Relaxed structures: Pt5Au4

One point defect at a time was put into Pt5Au4: Pt vacancy (next to 6 Au and 6 Pt); Au vacancy; Pt-on-Au antisite. The perfect cell has 27 atoms. Its lattice was held, and the atoms relaxed.

Pt5Au4 (I4/mmm), relaxed in r2SCAN:
{"group": "I4/mmm", "cell": {"a": 8.577, "c": 3.967}, "sites": [["Au", "8i", 0, 0.3304, 0], ["Pt", "2a", 0, 0, 0], ["Pt", "8h", 0.1651, 0.1651, 0.5]]}

Pt5Au4 (I4/mmm), relaxed in PBEsol:
{"group": "I4/mmm", "cell": {"a": 8.485, "c": 3.964}, "sites": [["Au", "8i", 0, 0.3307, 0], ["Pt", "2a", 0, 0, 0], ["Pt", "8h", 0.165, 0.165, 0.5]]}

Pt5Au4 (I4/mmm), relaxed in r2SCAN+rVV10:
{"group": "I4/mmm", "cell": {"a": 8.535, "c": 3.95}, "sites": [["Au", "8i", 0, 0.3307, 0], ["Pt", "2a", 0, 0, 0], ["Pt", "8h", 0.1652, 0.1652, 0.5]]}

A neutral Pt vacancy (next to 6 Au and 6 Pt) in Pt5Au4 (I4/mmm), 27-atom cell, relaxed in r2SCAN:
{"group": "Fmm2", "cell": {"a": 11.9, "b": 12.13, "c": 12.13}, "sites": [["Au", "8c", 0, 0.1581, 0.1659], ["Au", "8c", 0, 0.1688, 0.8356], ["Au", "16e", 0.1605, 0.1566, 0.3343], ["Au", "16e", 0.1662, 0.1677, 0.6673], ["Pt", "4a", 0, 0, 0.6666], ["Pt", "4a", 0, 0, 0.9982], ["Pt", "8c", 0, 0.1622, 0.501], ["Pt", "8d", 0.1623, 0, 0.5016], ["Pt", "8d", 0.1678, 0, 0.8356], ["Pt", "8d", 0.1699, 0, 0.1609], ["Pt", "16e", 0.1681, 0.1667, 0.9981]]}

A neutral Pt vacancy (next to 6 Au and 6 Pt) in Pt5Au4 (I4/mmm), 27-atom cell, relaxed in PBEsol:
{"group": "Fmm2", "cell": {"a": 11.891, "b": 12.0, "c": 12.0}, "sites": [["Au", "8c", 0, 0.1588, 0.1665], ["Au", "8c", 0, 0.1683, 0.8352], ["Au", "16e", 0.1615, 0.1581, 0.3344], ["Au", "16e", 0.1662, 0.1675, 0.6669], ["Pt", "4a", 0, 0, 0.666], ["Pt", "4a", 0, 0, 0.9988], ["Pt", "8c", 0, 0.1624, 0.5007], ["Pt", "8d", 0.1626, 0, 0.501], ["Pt", "8d", 0.1679, 0, 0.8355], ["Pt", "8d", 0.1694, 0, 0.1617], ["Pt", "16e", 0.1676, 0.1663, 0.9984]]}

A neutral Au vacancy in Pt5Au4 (I4/mmm), 27-atom cell, relaxed in r2SCAN:
{"group": "Imm2", "cell": {"a": 8.577, "b": 11.9, "c": 8.577}, "sites": [["Au", "2a", 0, 0, 0.6694], ["Au", "4c", 0.1699, 0.5, 0.4986], ["Au", "4d", 0, 0.3321, 0.3288], ["Au", "4d", 0, 0.3327, 0.6688], ["Au", "8e", 0.1661, 0.1627, 0.4969], ["Pt", "2a", 0, 0, 0.0118], ["Pt", "4c", 0.1661, 0.5, 0.1624], ["Pt", "4c", 0.17, 0.5, 0.8323], ["Pt", "4d", 0, 0.3332, 0.9995], ["Pt", "8e", 0.1617, 0.1619, 0.1691], ["Pt", "8e", 0.1648, 0.1672, 0.836]]}

A neutral Au vacancy in Pt5Au4 (I4/mmm), 27-atom cell, relaxed in PBEsol:
{"group": "Imm2", "cell": {"a": 8.485, "b": 11.891, "c": 8.485}, "sites": [["Au", "2a", 0, 0, 0.6689], ["Au", "4c", 0.1696, 0.5, 0.4989], ["Au", "4d", 0, 0.3321, 0.3293], ["Au", "4d", 0, 0.3326, 0.6686], ["Au", "8e", 0.1663, 0.1628, 0.497], ["Pt", "2a", 0, 0, 0.0112], ["Pt", "4c", 0.1658, 0.5, 0.1628], ["Pt", "4c", 0.1693, 0.5, 0.8326], ["Pt", "4d", 0, 0.3331, 0.9997], ["Pt", "8e", 0.1619, 0.1623, 0.1686], ["Pt", "8e", 0.1648, 0.1671, 0.8359]]}

A neutral Pt-on-Au antisite in Pt5Au4 (I4/mmm), 27-atom cell, relaxed in r2SCAN:
{"group": "Imm2", "cell": {"a": 8.577, "b": 11.9, "c": 8.577}, "sites": [["Au", "2a", 0, 0, 0.6672], ["Au", "4c", 0.1696, 0.5, 0.4999], ["Au", "4d", 0, 0.3339, 0.6698], ["Au", "4d", 0, 0.3341, 0.3308], ["Au", "8e", 0.1687, 0.1667, 0.5], ["Pt", "2a", 0, 0, 0.0002], ["Pt", "2a", 0, 0, 0.3249], ["Pt", "4c", 0.1652, 0.5, 0.1652], ["Pt", "4c", 0.1671, 0.5, 0.836], ["Pt", "4d", 0, 0.3335, 0.9997], ["Pt", "8e", 0.1635, 0.1658, 0.1665], ["Pt", "8e", 0.1651, 0.1669, 0.8347]]}

A neutral Pt-on-Au antisite in Pt5Au4 (I4/mmm), 27-atom cell, relaxed in PBEsol:
{"group": "Imm2", "cell": {"a": 8.485, "b": 11.891, "c": 8.485}, "sites": [["Au", "2a", 0, 0, 0.6671], ["Au", "4c", 0.1693, 0.5, 0.4999], ["Au", "4d", 0, 0.3338, 0.6696], ["Au", "4d", 0, 0.334, 0.3309], ["Au", "8e", 0.1686, 0.1667, 0.4999], ["Pt", "2a", 0, 0, 0.0001], ["Pt", "2a", 0, 0, 0.3255], ["Pt", "4c", 0.1651, 0.5, 0.1652], ["Pt", "4c", 0.167, 0.5, 0.8359], ["Pt", "4d", 0, 0.3335, 0.9999], ["Pt", "8e", 0.1637, 0.1659, 0.1663], ["Pt", "8e", 0.1651, 0.1668, 0.8348]]}

A neutral Pt-on-Au antisite in Pt5Au4 (I4/mmm), 27-atom cell, relaxed in r2SCAN+rVV10:
{"group": "Imm2", "cell": {"a": 8.535, "b": 11.85, "c": 8.535}, "sites": [["Au", "2a", 0, 0, 0.667], ["Au", "4c", 0.1694, 0.5, 0.5], ["Au", "4d", 0, 0.3338, 0.6695], ["Au", "4d", 0, 0.3341, 0.331], ["Au", "8e", 0.1685, 0.1668, 0.5], ["Pt", "2a", 0, 0, 0.0002], ["Pt", "2a", 0, 0, 0.3254], ["Pt", "4c", 0.1653, 0.5, 0.1653], ["Pt", "4c", 0.1672, 0.5, 0.8359], ["Pt", "4d", 0, 0.3335, 0.9998], ["Pt", "8e", 0.1636, 0.1659, 0.1666], ["Pt", "8e", 0.1653, 0.1669, 0.8346]]}
